Relaxed structures: TlInBi2

Films of TlInBi2 with (100) faces were cut to different thicknesses. Each has the bulk's composition, and bare surfaces. Indices refer to the conventional cell of the ordered crystal (Pmma). On the tetragonal axes of the simpler crystal in which In and Tl aren't told apart, (100) is of the type {110}. The in-plane lattice was held at the bulk's, and all atoms relaxed.

The (100) surface of TlInBi2 (Pmma), 4.8 Å film, relaxed in PBEsol:
8
Lattice="5.0428 0 0 0 9.6165 0 0 0 15.4131" pbc="T T F"
Tl 0 5.95 6.227
In 0 1.255 6.365
Bi 2.521 8.533 6.662
Bi 2.521 3.499 6.868
Bi 2.521 6.118 8.545
Bi 2.521 1.084 8.751
In 0 8.362 9.048
Tl 0 3.666 9.186

The (100) surface of TlInBi2 (Pmma), 7.2 Å film, relaxed in PBEsol:
12
Lattice="5.0428 0 0 0 9.6165 0 0 0 17.8262" pbc="T T F"
Tl 0 6.005 6.354
In 0 1.207 6.486
Bi 2.521 3.553 6.618
Bi 2.521 8.446 6.684
Bi 2.521 1.214 8.913
Tl 0 3.633 8.913
Bi 2.521 6.003 8.913
In 0 8.402 8.913
Bi 2.521 8.446 11.142
Bi 2.521 3.553 11.209
In 0 1.207 11.34
Tl 0 6.005 11.472

The (100) surface of TlInBi2 (Pmma), 9.7 Å film, relaxed in PBEsol:
16
Lattice="5.0428 0 0 0 9.6165 0 0 0 20.2392" pbc="T T F"
Tl 0 5.955 6.282
In 0 1.218 6.433
Bi 2.521 3.438 6.714
Bi 2.521 8.613 6.683
Bi 2.521 6.068 8.552
Bi 2.521 1.194 8.873
In 0 8.393 8.892
Tl 0 3.617 9.035
Tl 0 6 11.204
In 0 1.224 11.348
Bi 2.521 8.422 11.366
Bi 2.521 3.548 11.687
Bi 2.521 6.178 13.525
Bi 2.521 1.004 13.556
In 0 8.399 13.806
Tl 0 3.662 13.957
